Relaxed structures: Sc3Zr2Co2

Films of Sc3Zr2Co2 with (001) faces were cut to different thicknesses. Each has the bulk's composition, and bare surfaces. Indices refer to the conventional cell of the ordered crystal (C2/m). The in-plane lattice was held at the bulk's, and all atoms relaxed.

The (001) surface of Sc3Zr2Co2 (C2/m), 7.4 Å film, relaxed in r2SCAN:
7
Lattice="3.2594 0 0 -1.6297 5.5174 0 0 0 19.4116" pbc="T T F"
Sc 0 3.58 6.565
Co 1.63 4.651 7.986
Zr 1.63 1.03 8.334
Sc 0 3.445 9.706
Zr 0 0.342 11.078
Co 1.63 2.238 11.425
Sc 0 3.31 12.847

The (001) surface of Sc3Zr2Co2 (C2/m), 7.4 Å film, relaxed in PBEsol:
7
Lattice="3.2411 0 0 -1.6206 5.4485 0 0 0 19.4116" pbc="T T F"
Sc 0 3.498 6.616
Co 1.621 4.59 8.027
Zr 1.621 1.045 8.361
Sc 0 3.402 9.706
Zr 0 0.31 11.051
Co 1.621 2.213 11.385
Sc 0 3.305 12.796

The (001) surface of Sc3Zr2Co2 (C2/m), 14.9 Å film, relaxed in r2SCAN:
14
Lattice="3.2594 0 0 -1.6297 5.5174 0 0 0 26.8431" pbc="T T F"
Sc 0 3.615 6.506
Co 1.63 4.663 7.954
Zr 1.63 1.06 8.194
Sc 0 3.437 9.666
Zr 0 0.406 10.995
Co 1.63 2.233 11.416
Sc 0 3.635 12.906
Sc 1.63 1.182 13.937
Co 0 2.584 15.427
Zr 1.63 4.411 15.848
Sc 1.63 1.38 17.177
Zr 0 3.757 18.649
Co 0 0.154 18.889
Sc 1.63 1.202 20.337

The (001) surface of Sc3Zr2Co2 (C2/m), 14.9 Å film, relaxed in PBEsol:
14
Lattice="3.2411 0 0 -1.6206 5.4485 0 0 0 26.8431" pbc="T T F"
Sc 0 3.513 6.645
Co 1.621 4.573 8.085
Zr 1.621 1.06 8.293
Sc 0 3.379 9.751
Zr 0 0.372 11.023
Co 1.621 2.203 11.456
Sc 0 3.601 12.932
Sc 1.621 1.155 13.911
Co 0 2.554 15.387
Zr 1.621 4.385 15.82
Sc 1.621 1.378 17.092
Zr 0 3.696 18.55
Co 0 0.184 18.758
Sc 1.621 1.244 20.198

The (001) surface of Sc3Zr2Co2 (C2/m), 22.3 Å film, relaxed in r2SCAN:
21
Lattice="3.2594 0 0 -1.6297 5.5174 0 0 0 34.2746" pbc="T T F"
Sc 0 3.62 6.428
Co 1.63 4.675 7.869
Zr 1.63 1.069 8.12
Sc 0 3.452 9.584
Zr 0 0.422 10.92
Co 1.63 2.248 11.34
Sc 0 3.649 12.819
Sc 1.63 1.199 13.872
Co 0 2.583 15.376
Zr 1.63 4.422 15.719
Sc 1.63 1.372 17.137
Zr 0 3.839 18.556
Co 0 0.161 18.898
Sc 1.63 1.545 20.402
Sc 1.63 4.613 21.456
Co 1.63 0.496 22.935
Zr 0 2.322 23.354
Sc 1.63 4.81 24.691
Zr 1.63 1.676 26.155
Co 0 3.586 26.406
Sc 1.63 4.642 27.847

The (001) surface of Sc3Zr2Co2 (C2/m), 22.3 Å film, relaxed in PBEsol:
21
Lattice="3.2411 0 0 -1.6206 5.4485 0 0 0 34.2746" pbc="T T F"
Sc 0 3.503 6.645
Co 1.621 4.565 8.082
Zr 1.621 1.052 8.296
Sc 0 3.373 9.75
Zr 0 0.367 11.025
Co 1.621 2.196 11.459
Sc 0 3.589 12.928
Sc 1.621 1.145 13.928
Co 0 2.524 15.413
Zr 1.621 4.376 15.769
Sc 1.621 1.355 17.137
Zr 0 3.783 18.505
Co 0 0.186 18.862
Sc 1.621 1.565 20.346
Sc 1.621 4.57 21.347
Co 1.621 0.514 22.815
Zr 0 2.343 23.249
Sc 1.621 4.786 24.524
Zr 1.621 1.658 25.979
Co 0 3.594 26.192
Sc 1.621 4.656 27.63
